Tetragonal Pb2CaNBi from first principles

Pb2CaNBi was derived from Sr2CaNAs (P4/mmm) by replacing Sr by Pb, then replacing As by Bi.

The geometry is from r2SCAN (VASP, 520 eV cutoff) under symmetry constraints. Single-point runs followed with the hybrid HSE06 (VASP). Values from PBEsol (GPAW) and the machine-learned potential PET-OMat-S follow a separate relaxation.

Computing times, on virtual CPUs of a shared Intel Xeon server
Method | k-points | One run
r2SCAN (VASP) | 8×8×8 | not given
r2SCAN (GPAW) | 8×8×8 | 6.3 min on 6 CPUs
PBEsol (GPAW) | 8×8×8 | 2.9 min on 4 CPUs
HSE06 (VASP) | 6×6×6 | not given
PET-OMat-S | n/a | under 1 s on 1 CPU
One run is the wall time to compute the 5-atom cell from scratch, at fixed geometry with those k-points, plus any analysis of its bands, orbitals and charges, which differs between methods. HSE06 (VASP) takes its exact exchange from every second k-point along each axis.

A machine-learned potential finds that this structure, once disturbed, distorts and gains at least 53 meV per atom. HSE06 tends to make a metal's bands too wide and its moments too large, so a GGA is often nearer to measurement. The density of states is a broadened average over interpolated bands, and can be 20% or more from the value at the Fermi level itself.

Method | Formation energy (eV/atom) | Volume per atom (Å³) | Bulk modulus (GPa) | Density of states at E_F (states/eV per atom)
r2SCAN | −0.180 | 25.33 | n/a | 0.35
HSE06 | n/a | n/a | n/a | 0.18
PBEsol | −0.151 | 24.41 | n/a | 0.38
PET-OMat-S | −0.127 | 25.97 | 52 | n/a

It has no band gap in r2SCAN, and the states at the Fermi level are mainly N p and Pb p. It has none in HSE06 either.

At 0 K, PET-OMat-S finds it unstable, with imaginary vibration at the zone centre (down to 213i cm⁻¹).

The crystal is tetragonal (P4/mmm). Its primitive cell in extended XYZ format, in Å:
5
Lattice="5.1458 0 0 0 5.1458 0 0 0 4.7834" pbc="T T T"
N 0 0 2.392
Ca 0 0 0
Bi 2.573 2.573 0
Pb 0 2.573 2.392
Pb 2.573 0 2.392